Relaxed structures: BiCuSeO

Biaxial strain was applied to BiCuSeO in the (110) plane. Positive strain is tensile. Indices refer to the conventional cell of the ordered crystal (P4/nmm). The atoms and the rest of the lattice relaxed, so that the only stress is the imposed one.

BiCuSeO (P4/nmm), -1% biaxial strain in the (110) plane, relaxed in PBEsol (VASP):
{"group": "Cmme", "cell": {"a": 5.459, "b": 5.562, "c": 8.799}, "sites": [["Bi", "4g", 0, 0.25, 0.1432], ["Cu", "4b", 0.25, 0, 0.5], ["O", "4a", 0.25, 0, 0], ["Se", "4g", 0, 0.25, 0.674]]}

BiCuSeO (P4/nmm), -2% biaxial strain in the (110) plane, relaxed in PBEsol (VASP):
{"group": "Cmme", "cell": {"a": 5.403, "b": 5.615, "c": 8.71}, "sites": [["Bi", "4g", 0, 0.25, 0.1441], ["Cu", "4b", 0.25, 0, 0.5], ["O", "4a", 0.25, 0, 0], ["Se", "4g", 0, 0.25, 0.6745]]}

BiCuSeO (P4/nmm), -3% biaxial strain in the (110) plane, relaxed in PBEsol (VASP):
{"group": "Cmme", "cell": {"a": 5.348, "b": 5.671, "c": 8.621}, "sites": [["Bi", "4g", 0, 0.25, 0.1448], ["Cu", "4b", 0.25, 0, 0.5], ["O", "4a", 0.25, 0, 0], ["Se", "4g", 0, 0.25, 0.6747]]}

BiCuSeO (P4/nmm), -3% biaxial strain in the (110) plane, other dimensions held, relaxed in PBEsol (VASP):
{"group": "Cmme", "cell": {"a": 5.348, "b": 5.514, "c": 8.621}, "sites": [["Bi", "4g", 0, 0.25, 0.1465], ["Cu", "4b", 0.25, 0, 0.5], ["O", "4a", 0.25, 0, 0], ["Se", "4g", 0, 0.25, 0.6764]]}
